Relaxed structures: Hf4Zr2C3N3

The amount of B in Hf4Zr2C3N3 was varied, by putting it in place of one C atom (site 2 of 3) in cells of 48 and 24 atoms. In each cell the atoms and the lattice relaxed.

B substituting for C (site 2 of 3) in Hf4Zr2C3N3 (Cm), 8.33% B, relaxed in PBE:
48
Lattice="8.0128 -2.8365 1.6378 0.0003 5.6731 6.5483 0.0001 -5.6748 6.5498" pbc="T T T"
Hf 2.697 -0.934 1.637
C 6.693 -3.796 3.264
N 1.378 -1.921 3.264
Zr 5.36 -1.887 3.278
C 3.951 0.005 3.279
Hf 5.338 -4.746 4.893
N 3.918 -2.841 4.904
Zr 7.996 -2.83 4.899
Hf 2.688 -0.931 4.912
C 6.704 -0.922 4.907
Hf 5.351 0.941 4.912
N 1.396 0.981 4.913
C 3.95 -5.675 6.55
Hf 2.701 -3.793 6.55
B 6.687 -3.788 6.55
Zr 5.341 -1.872 6.548
C 3.95 0.014 6.548
Hf 7.974 -0.009 6.549
Hf 2.687 1.884 6.549
C 6.694 1.878 6.549
N 1.367 3.757 6.547
Hf 8 -5.698 6.551
N 1.381 -1.922 6.559
C 6.703 -6.618 8.193
N 1.394 -4.698 8.181
Hf 5.336 -4.743 8.206
N 3.921 -2.844 8.196
Zr 7.996 -2.828 8.201
Hf 2.695 -0.937 8.186
C 6.703 -0.922 8.191
Hf 5.352 0.94 8.186
N 1.395 0.977 8.191
N 3.929 2.828 8.183
Zr 7.978 2.835 8.188
Hf 7.975 -5.678 9.821
Hf 2.688 -3.791 9.824
C 6.693 -3.799 9.836
N 1.367 -1.917 9.826
Zr 5.362 -1.888 9.821
C 3.952 0.003 9.819
Hf 7.975 -0.004 9.826
Hf 2.691 1.885 9.826
N 3.927 -2.846 11.463
Zr 7.976 -2.839 11.459
Hf 2.7 -0.933 11.463
C 6.703 -0.944 11.456
N 1.395 0.962 11.462
Zr 5.362 -1.882 13.098

B substituting for C (site 2 of 3) in Hf4Zr2C3N3 (Cm), 8.33% B, relaxed in r2SCAN:
48
Lattice="7.9936 -2.8294 1.6329 -0.0003 5.658 6.5293 0.0002 -5.6597 6.5308" pbc="T T T"
Hf 2.693 -0.931 1.632
C 6.678 -3.79 3.253
N 1.38 -1.918 3.254
Zr 5.348 -1.881 3.269
C 3.934 0.005 3.27
Hf 5.328 -4.733 4.881
N 3.898 -2.834 4.889
Zr 7.972 -2.826 4.888
Hf 2.682 -0.928 4.898
C 6.692 -0.916 4.892
Hf 5.339 0.938 4.898
N 1.4 0.982 4.899
C 3.932 -5.66 6.531
Hf 7.977 -5.679 6.531
Hf 2.696 -3.784 6.53
B 6.671 -3.782 6.53
N 1.383 -1.92 6.541
Zr 5.331 -1.871 6.529
C 3.932 0.015 6.529
Hf 7.952 -0.009 6.53
Hf 2.681 1.879 6.53
C 6.679 1.869 6.53
N 1.368 3.745 6.528
C 6.691 -6.598 8.171
N 1.398 -4.682 8.157
Hf 5.326 -4.731 8.18
N 3.9 -2.837 8.173
Zr 7.972 -2.823 8.173
Hf 2.689 -0.934 8.162
C 6.691 -0.916 8.168
Hf 5.34 0.936 8.162
N 1.399 0.976 8.167
N 3.91 2.819 8.16
Zr 7.956 2.826 8.164
Hf 7.953 -5.663 9.792
Hf 2.682 -3.782 9.795
C 6.678 -3.793 9.808
N 1.368 -1.914 9.798
Zr 5.35 -1.883 9.792
C 3.935 0.004 9.79
Hf 7.953 -0.004 9.798
Hf 2.686 1.879 9.798
N 3.908 -2.84 11.43
Zr 7.955 -2.832 11.425
Hf 2.696 -0.931 11.429
C 6.691 -0.939 11.422
N 1.398 0.962 11.428
Zr 5.35 -1.877 13.06
